Relaxed structures: KBr2Cl

In KBr2Cl, one Br atom in 16 (3-fold site) was replaced by S, Se or Te. All runs used one cell of 32 atoms, in which the atoms and the lattice relaxed.

KBr2Cl (Cm), relaxed in PBEsol:
{"group": "Cm", "cell": {"a": 9.97, "b": 4.765, "c": 6.239, "beta": 93.49}, "sites": [["Br", "2a", 0.028, 0.5, 0.591], ["Br", "2a", 0.361, 0, 0.2799], ["Cl", "2a", 0.1887, 0.5, 0.9119], ["K", "2a", 0.0014, 0, 0.9982]]}

KBr2Cl (Cm), relaxed in r2SCAN (doubtful: it relaxed to a cell whose proportions differ from the given one's by over 8%):
{"group": "Cm", "cell": {"a": 9.805, "b": 4.856, "c": 5.868, "beta": 93.9}, "sites": [["Br", "2a", 0.025, 0.5, 0.4149], ["Br", "2a", 0.345, 0, 0.6933], ["Cl", "2a", 0.1995, 0.5, 0.1205], ["K", "2a", 0.0094, 0, 0.9903]]}

KBr2Cl (Cm), relaxed in HSE06 (doubtful: it relaxed to a cell whose proportions differ from the given one's by over 8%):
{"group": "Cm", "cell": {"a": 9.861, "b": 4.863, "c": 6.829, "beta": 95.85}, "sites": [["Br", "2a", 0.0264, 0.5, 0.5879], ["Br", "2a", 0.3723, 0, 0.2863], ["Cl", "2a", 0.1811, 0.5, 0.908], ["K", "2a", 0.4992, 0.5, 0.9988]]}

S substituting for Br (3-fold site) in KBr2Cl (Cm), 1 in 16, spin-polarized, relaxed in PBEsol:
32
Lattice="0.6526 -9.4811 -6.4114 -0.6526 -9.4811 6.4114 -9.1604 0 -6.3518" pbc="T T T"
Br -7.691 -12.066 -8.14
Br -7.691 -6.896 -8.14
S -2.364 -9.481 -7.748
K -4.3 -11.797 -6.364
K -4.3 -7.165 -6.364
Cl -1.208 -11.581 -5.951
Cl -1.208 -7.381 -5.951
Cl -6.228 -9.481 -5.888
Cl -6.225 -14.161 -5.843
Cl -6.225 -4.802 -5.843
Br -4.858 -14.228 -3.788
Br 0.11 -11.79 -3.831
Br -4.839 -9.481 -3.817
Br 0.11 -7.172 -3.831
Br -4.858 -4.735 -3.788
Br -8.268 -12.118 -1.767
Br -3.405 -9.481 -1.804
Br -8.268 -6.844 -1.767
Br -3.444 -14.289 -1.739
Br -3.444 -4.673 -1.739
K -0.064 -9.481 -0.3
K -5.045 -11.834 -0.087
K -9.428 -9.481 -0.1
K -5.045 -7.128 -0.087
K -0.198 -14.253 0.076
K -0.198 -4.709 0.076
Cl -1.962 -11.75 0.542
Cl -1.962 -7.213 0.542
Cl -6.594 -9.481 0.875
Br -0.556 -11.897 2.583
Br -0.556 -7.065 2.583
Br -4.915 -9.481 3.273

Se substituting for Br (3-fold site) in KBr2Cl (Cm), 1 in 16, spin-polarized, relaxed in PBEsol:
32
Lattice="0.5835 -9.4188 -6.3128 -0.5835 -9.4188 6.3128 -9.4059 0 -6.3613" pbc="T T T"
Br -7.942 -11.977 -8.116
Br -7.942 -6.86 -8.116
Se -2.406 -9.419 -7.678
K -4.49 -11.738 -6.256
K -4.49 -7.1 -6.256
Cl -6.439 -14.1 -5.832
Cl -1.348 -11.451 -5.847
Cl -6.427 -9.419 -5.802
Cl -1.348 -7.387 -5.847
Cl -6.439 -4.737 -5.832
Br -5.038 -14.166 -3.796
Br 0.042 -11.687 -3.75
Br -4.966 -9.419 -3.767
Br 0.042 -7.151 -3.75
Br -5.038 -4.672 -3.796
Br -8.437 -11.969 -1.899
Br -8.437 -6.869 -1.899
Br -3.561 -14.223 -1.792
Br -3.442 -9.419 -1.833
Br -3.561 -4.614 -1.792
K -5.071 -11.754 -0.069
K -9.568 -9.419 -0.115
K -0.036 -9.419 -0.136
K -5.071 -7.083 -0.069
K -0.173 -14.224 0.052
K -0.173 -4.614 0.052
Cl -1.974 -11.747 0.469
Cl -1.974 -7.091 0.469
Cl -6.728 -9.419 0.665
Br -0.535 -11.834 2.499
Br -0.535 -7.004 2.499
Br -4.939 -9.419 3.046

Se substituting for Br (3-fold site) in KBr2Cl (Cm), 1 in 16, spin-polarized, relaxed in r2SCAN:
32
Lattice="0.2144 -9.543 -6.038 -0.2144 -9.543 6.038 -9.6544 0 -6.6574" pbc="T T T"
Br -8.183 -12.024 -8.402
Br -8.183 -7.062 -8.402
Se -2.825 -9.543 -7.698
K -4.888 -11.906 -6.243
K -4.888 -7.18 -6.243
Cl -6.768 -14.331 -5.806
Cl -6.768 -4.755 -5.806
Cl -6.808 -9.543 -5.691
Cl -1.751 -11.693 -5.577
Cl -1.751 -7.392 -5.577
Br -5.152 -14.4 -3.888
Br -5.152 -4.685 -3.888
Br -5.103 -9.543 -3.808
Br -0.153 -11.85 -3.591
Br -0.153 -7.236 -3.591
Br -8.292 -12.041 -2.477
Br -8.292 -7.045 -2.477
Br -3.337 -9.543 -2.088
Br -3.476 -14.467 -2.047
Br -3.476 -4.619 -2.047
K -9.545 -9.543 -0.667
K -5.039 -11.909 -0.418
K -5.039 -7.177 -0.418
K -0.176 -14.405 -0.066
K -0.113 -9.543 -0.095
K -0.176 -4.681 -0.066
Cl -6.729 -9.543 0.276
Cl -2.01 -11.956 0.491
Cl -2.01 -7.13 0.491
Br -0.349 -11.994 2.391
Br -0.349 -7.092 2.391
Br -4.754 -9.543 2.603

Se substituting for Br (3-fold site) in KBr2Cl (Cm), 1 in 16, spin-polarized, relaxed in HSE06 (doubtful: it relaxed to a cell whose proportions differ from the given one's by over 8%):
32
Lattice="0.7843 -9.6376 -7.0069 -0.7843 -9.6376 7.0069 -9.0263 0 -6.7264" pbc="T T T"
Br -7.635 -12.063 -8.764
Br -7.635 -7.213 -8.764
Se -2.227 -9.638 -8.509
K -4.15 -12.047 -6.603
K -4.15 -7.228 -6.603
Cl -1.026 -11.883 -6.393
Cl -1.026 -7.392 -6.393
Cl -6.037 -14.468 -6.178
Cl -6.047 -9.638 -6.186
Cl -6.037 -4.808 -6.178
Br 0.189 -11.974 -4.126
Br 0.189 -7.301 -4.126
Br -4.812 -14.57 -3.971
Br -4.722 -9.638 -4.011
Br -4.812 -4.705 -3.971
Br -3.394 -9.638 -1.985
Br -3.571 -14.664 -1.875
Br -8.353 -12.119 -1.851
Br -8.353 -7.157 -1.851
Br -3.571 -4.611 -1.875
K -0.092 -14.516 -0.111
K -0.092 -4.759 -0.111
K -4.974 -12.041 -0.036
K -0.087 -9.638 -0.023
K -4.974 -7.235 -0.036
K -9.455 -9.638 0.298
Cl -1.89 -12.094 0.617
Cl -1.89 -7.181 0.617
Cl -6.527 -9.638 0.822
Br -0.609 -12.105 2.812
Br -0.609 -7.171 2.812
Br -4.971 -9.638 3.546

Te substituting for Br (3-fold site) in KBr2Cl (Cm), 1 in 16, spin-polarized, relaxed in PBEsol:
32
Lattice="0.5703 -9.3224 -6.3182 -0.5703 -9.3224 6.3182 -9.5912 0 -6.4009" pbc="T T T"
Br -8.109 -11.875 -8.133
Br -8.109 -6.77 -8.133
Te -2.363 -9.322 -7.8
K -4.641 -11.644 -6.137
K -4.641 -7.001 -6.137
Cl -6.588 -14.013 -5.843
Cl -1.446 -11.279 -5.78
Cl -1.446 -7.366 -5.78
Cl -6.588 -4.632 -5.843
Cl -6.584 -9.322 -5.744
Br -5.183 -14.115 -3.807
Br -5.183 -4.53 -3.807
Br 0.012 -11.568 -3.698
Br -5.053 -9.322 -3.743
Br 0.012 -7.077 -3.698
Br -8.664 -11.725 -1.964
Br -8.664 -6.92 -1.964
Br -3.444 -9.322 -1.889
Br -3.675 -14.215 -1.827
Br -3.675 -4.43 -1.827
K -5.061 -11.65 -0.088
K -5.061 -6.995 -0.088
K -0.019 -9.322 -0.044
K -0.138 -14.142 0.061
K -9.7 -9.322 0.062
K -0.138 -4.503 0.061
Cl -6.812 -9.322 0.287
Cl -1.972 -11.701 0.398
Cl -1.972 -6.944 0.398
Br -0.564 -11.717 2.471
Br -0.564 -6.927 2.471
Br -4.932 -9.322 2.736

Te substituting for Br (3-fold site) in KBr2Cl (Cm), 1 in 16, spin-polarized, relaxed in r2SCAN:
32
Lattice="0.2853 -9.4241 -6.1836 -0.2853 -9.4241 6.1836 -9.7391 0 -6.7105" pbc="T T T"
Br -8.271 -11.87 -8.478
Br -8.271 -6.978 -8.478
Te -2.732 -9.424 -7.883
K -4.94 -11.796 -6.158
K -4.94 -7.052 -6.158
Cl -6.811 -14.23 -5.862
Cl -6.811 -4.618 -5.862
Cl -6.877 -9.424 -5.701
Cl -1.735 -11.516 -5.64
Cl -1.735 -7.333 -5.64
Br -5.239 -14.333 -3.895
Br -5.239 -4.515 -3.895
Br -5.155 -9.424 -3.817
Br -0.142 -11.702 -3.621
Br -0.142 -7.146 -3.621
Br -8.471 -11.764 -2.477
Br -8.471 -7.084 -2.477
Br -3.358 -9.424 -2.137
Br -3.595 -14.435 -2.035
Br -3.595 -4.413 -2.035
K -5.012 -11.777 -0.37
K -9.68 -9.424 -0.424
K -5.012 -7.071 -0.37
K -0.105 -14.309 -0.071
K -0.105 -4.539 -0.071
Cl -6.788 -9.424 -0.013
K -0.132 -9.424 -0.016
Cl -1.985 -11.921 0.425
Cl -1.985 -6.927 0.425
Br -0.376 -11.876 2.401
Br -0.376 -6.972 2.401
Br -4.79 -9.424 2.451

Te substituting for Br (3-fold site) in KBr2Cl (Cm), 1 in 16, spin-polarized, relaxed in HSE06 (doubtful: it relaxed to a cell whose proportions differ from the given one's by over 8%):
32
Lattice="0.666 -9.518 -6.8742 -0.666 -9.518 6.8742 -9.39 0 -6.8006" pbc="T T T"
Br -7.999 -11.928 -8.843
Br -7.999 -7.108 -8.843
Te -2.357 -9.518 -8.518
K -4.403 -11.913 -6.436
K -4.403 -7.123 -6.436
Cl -1.233 -11.683 -6.299
Cl -1.233 -7.353 -6.299
Cl -6.347 -14.313 -6.172
Cl -6.347 -4.723 -6.172
Cl -6.354 -9.518 -6.129
Br 0.09 -11.809 -4.058
Br 0.09 -7.227 -4.058
Br -5.056 -14.434 -3.988
Br -4.927 -9.518 -3.982
Br -5.056 -4.603 -3.988
Br -8.622 -11.966 -2.071
Br -3.474 -9.518 -2.059
Br -8.622 -7.07 -2.071
Br -3.728 -14.541 -1.953
Br -3.728 -4.495 -1.953
K -0.046 -14.375 -0.006
K -5.009 -11.892 0.009
K -5.009 -7.144 0.009
K -0.046 -4.661 -0.006
K -0.033 -9.518 0.091
K -9.668 -9.518 0.153
Cl -6.749 -9.518 0.388
Cl -1.915 -11.972 0.531
Cl -1.915 -7.064 0.531
Br -0.582 -11.98 2.724
Br -0.582 -7.056 2.724
Br -5.001 -9.518 3.113
